Computed properties of MoMnFeGa (P-43m)

This crystal was built from VMnFeGa (F-43m) by rearranging the Mn and Fe atoms into a pattern of space group P-43m, then replacing V by Mo.

Structure relaxed by r2SCAN in our DFT code. Also run on that structure: the hybrid HISS (our DFT code). Relaxed separately: PBEsol (our DFT code) and the machine-learned potential MACE-MPA-0.

Computing times, on virtual CPUs of a shared AMD EPYC server
Method | k-points | One run
r2SCAN (our DFT code) | 6×6×6 | 84 s on 1 CPU
r2SCAN (GPAW) | 6×6×6 | not given
PBEsol (our DFT code) | 6×6×6 | 56 s on 1 CPU
r2SCAN-L (VASP) | 6×6×6 | not given
TPSS (VASP) | 6×6×6 | not given
HISS (our DFT code) | 3×3×3 | 75 s on 2 CPUs
HSE06 (our DFT code) | 3×3×3 | 68 s on 2 CPUs
MACE-MPA-0 | n/a | under 1 s on 1 CPU
PBEsol+DMFT (w2dynamics) | 6×6×6 | not given
One run is the wall time to compute the 16-atom cell from scratch, at fixed geometry with those k-points, plus any analysis of its bands, orbitals and charges, which differs between methods. DMFT's k-points and times are for primitive cells, which can have fewer atoms, and one run covers its bands and all the iterations of its loop.

The properties listed below are for a state with no moment on Fe or Mn. The formation energy's elemental references include antiferromagnetic fcc Mn. HISS is a doubly range-separated hybrid on PBE, with exact exchange only at middle range. A review of the runs doubts the formation energy and volume per atom from r2SCAN (our DFT code), as a missing or small moment may come from starting with too little spin, or none.

data_MoMnFeGa
_symmetry_space_group_name_H-M 'P-43m'
_symmetry_Int_Tables_number 215
_cell_length_a 5.816
_cell_length_b 5.816
_cell_length_c 5.816
_cell_angle_alpha 90
_cell_angle_beta 90
_cell_angle_gamma 90
loop_
_atom_site_label
_atom_site_fract_x
_atom_site_fract_y
_atom_site_fract_z
Mo1 0.2532 0.2532 0.2532
Mn1 0 0.5 0.5
Fe1 0 0 0
Fe2 0 0 0.5
Mn2 0.5 0.5 0.5
Ga1 0.2474 0.2474 0.7526

Band gap (eV): r2SCAN gives 0.00, HISS gives 0.30, PBEsol gives 0.00
Formation energy (eV/atom): r2SCAN gives 0.092, PBEsol gives −0.139, MACE-MPA-0 gives −0.113
Volume per atom (Å³): r2SCAN gives 12.30, PBEsol gives 12.15, MACE-MPA-0 gives 13.06
Bulk modulus (GPa): MACE-MPA-0 gives 207
Highest TO phonon at Γ (cm⁻¹): PBEsol gives 310, MACE-MPA-0 gives 276

It has no band gap in r2SCAN. Dynamical mean-field theory (PBEsol+DMFT in w2dynamics; U = 6.6 eV and J = 0.82 eV on Fe d; U = 6 eV and J = 0.76 eV on Mn d; U = 3.2 eV and J = 0.53 eV on Mo d) describes the paramagnet at 600 K. Such results depend on U and J. The paramagnet is a semimetal, or has a gap too narrow to survive at this temperature. It has no large unscreened d moment.

At 0 K, PBEsol finds no imaginary vibration at the zone centre. In r2SCAN it is unstable against its elements.